Gd3ScN (Pm-3m)

This crystal was modelled from Gd3ScO (Pm-3m) by replacing O by N.

How was it computed?
We optimised the atoms and lattice with plane-wave PBEsol in our DFT code, keeping the symmetry. We then ran optB86b-vdW+U (VASP; U = 6 eV on Gd f) on the result. For comparison we relaxed it with the hybrid HSE06 (our DFT code).

Computing times, on virtual CPUs of a shared AMD EPYC server
Method | k-points | One run
PBEsol (our DFT code) | 7×7×7 | 34 s on 1 CPU
optB86b-vdW+U (VASP) | 7×7×7 | not given
r2SCAN (our DFT code) | 7×7×7 | 33 s on 1 CPU
TM (VASP) | 7×7×7 | not given
sX-LDA (VASP) | 4×4×4 | not given
HSE06 (our DFT code) | 6×6×6 | 50 s on 8 CPUs
One run is the wall time to compute the 5-atom cell from scratch, at fixed geometry with those k-points, plus any analysis of its bands, orbitals and charges, which differs between methods.

PBEsol: Without U the 4f levels lie too near the Fermi level. HSE06: An open 4f shell can settle in one of several states, which need not be the lowest. optB86b-vdW+U: An open 4f shell can settle in one of several states. HSE06 tends to make a metal's bands too wide and its moments too large, so a GGA is often nearer to measurement. The density of states is a broadened average over interpolated bands, and can be 20% or more from the value at the Fermi level itself. Bulk Gd3ScN was computed with parallel spins. At its relaxed geometry under PBEsol, the lower of two antiparallel starts ends within 15 meV per magnetic atom, so the true order is left open.

Where are the atoms?
The crystal is cubic (Pm-3m). Its primitive cell in extended XYZ format, in Å:
5
Lattice="-4.8681 0 0 0 -4.8681 0 0 0 4.8681" pbc="T T T"
N -2.434 -2.434 2.434
Sc 0 0 0
Gd 0 -2.434 2.434
Gd -2.434 0 2.434
Gd -2.434 -2.434 0

What does the calculation predict?
Property | Method and value
Formation energy (eV/atom) | PBEsol gives −0.606, HSE06 gives −0.536
Spin moment per atom (μB) | PBEsol gives 4.45, HSE06 gives 4.87, optB86b-vdW+U gives 4.57
Volume per atom (Å³) | PBEsol gives 23.07, HSE06 gives 24.86
Bulk modulus (GPa) | PBEsol gives 72, HSE06 gives 69
Density of states at E_F (states/eV per atom) | PBEsol gives 1.21, HSE06 gives 0.74, optB86b-vdW+U gives 0.99

It has no band gap in PBEsol, and the states at the Fermi level are mainly Gd d and Sc d. It has none in HSE06 either.

What is known of its stability?
At 0 K, PBEsol finds no imaginary vibration at the zone centre.